Relaxed structures: Al2PAs

Shear strain was applied to Al2PAs between [100] and [001]. The strain is the decrease of the right angle between them, in hundredths of a radian. Indices refer to the conventional cell of the ordered crystal (P-4m2). On the cubic axes of the simpler crystal in which P and As aren't told apart, [001] is of the type <100> and [100] is of the type <110>. Only the atoms relaxed in the strained cells.

Al2PAs (P-4m2), +1.8% shear strain between [100] and [001], relaxed in PBE (VASP):
{"group": "Pm", "cell": {"a": 3.973, "b": 3.973, "c": 5.616, "beta": 91.03}, "sites": [["Al", "1a", 0.5014, 0, 0.2591], ["Al", "1b", 0.0023, 0.5, 0.7409], ["As", "1a", 0.9976, 0, 0], ["P", "1b", 0.4988, 0.5, 0.5]]}

Al2PAs (P-4m2), +3.6% shear strain between [100] and [001], relaxed in PBE (VASP):
{"group": "Pm", "cell": {"a": 3.973, "b": 3.973, "c": 5.617, "beta": 92.06}, "sites": [["Al", "1a", 0.5028, 0, 0.2592], ["Al", "1b", 0.0045, 0.5, 0.7411], ["As", "1a", 0.9952, 0, 0.9998], ["P", "1b", 0.4975, 0.5, 0.4999]]}

Al2PAs (P-4m2), +5.4% shear strain between [100] and [001], relaxed in PBE (VASP):
{"group": "Pm", "cell": {"a": 3.974, "b": 3.973, "c": 5.618, "beta": 93.09}, "sites": [["Al", "1a", 0.5042, 0, 0.2594], ["Al", "1b", 0.0067, 0.5, 0.7412], ["As", "1a", 0.9928, 0, 0.9996], ["P", "1b", 0.4963, 0.5, 0.4998]]}
